Relaxed structures: BiCuSeO

Films of BiCuSeO with (100) faces were cut to different thicknesses. Each has the bulk's composition, and bare surfaces. Indices refer to the conventional cell of the ordered crystal (P4/nmm). The in-plane lattice was held at the bulk's, and all atoms relaxed.

BiCuSeO (P4/nmm), relaxed in LDA (GPAW):
{"group": "P4/nmm", "origin": 2, "cell": {"a": 3.853, "c": 8.812}, "sites": [["Bi", "2c", 0.25, 0.25, 0.8578], ["Cu", "2b", 0.25, 0.75, 0.5], ["O", "2a", 0.25, 0.75, 0], ["Se", "2c", 0.25, 0.25, 0.3267]]}

The (100) surface of BiCuSeO (P4/nmm), 3.9 Å film, relaxed in LDA (GPAW):
8
Lattice="3.8537 0 0 0 8.8094 0 0 0 14.9325" pbc="T T F"
Se 1.927 6.019 6.431
O 0 0.012 6.499
Bi 1.927 1.235 6.768
Cu 0 4.931 7.096
Cu 1.927 3.879 7.836
Bi 0 7.574 8.164
O 1.927 8.797 8.434
Se 0 2.791 8.502

The (100) surface of BiCuSeO (P4/nmm), 5.8 Å film, relaxed in LDA (GPAW):
12
Lattice="3.8537 0 0 0 8.8094 0 0 0 16.8651" pbc="T T F"
Se 1.927 5.826 6.309
O 0 0.005 6.563
Bi 1.927 1.086 6.631
Cu 0 4.684 6.955
Se 0 2.771 8.433
Cu 1.927 4.724 8.433
Bi 0 7.386 8.433
O 1.927 8.742 8.433
Cu 0 4.684 9.91
Bi 1.927 1.086 10.235
O 0 0.005 10.302
Se 1.927 5.826 10.556

The (100) surface of BiCuSeO (P4/nmm), 7.7 Å film, relaxed in LDA (GPAW):
16
Lattice="3.8537 0 0 0 8.8094 0 0 0 18.7976" pbc="T T F"
Se 1.927 5.958 6.447
O 0 0.12 6.474
Bi 1.927 1.251 6.661
Cu 0 4.798 7.059
Bi 0 7.566 8.186
Se 0 2.828 8.332
O 1.927 0.067 8.388
Cu 1.927 4.526 8.544
Cu 0 4.283 10.253
O 0 8.743 10.41
Se 1.927 5.982 10.465
Bi 1.927 1.244 10.611
Cu 1.927 4.011 11.739
Bi 0 7.558 12.136
O 1.927 8.69 12.324
Se 0 2.851 12.351
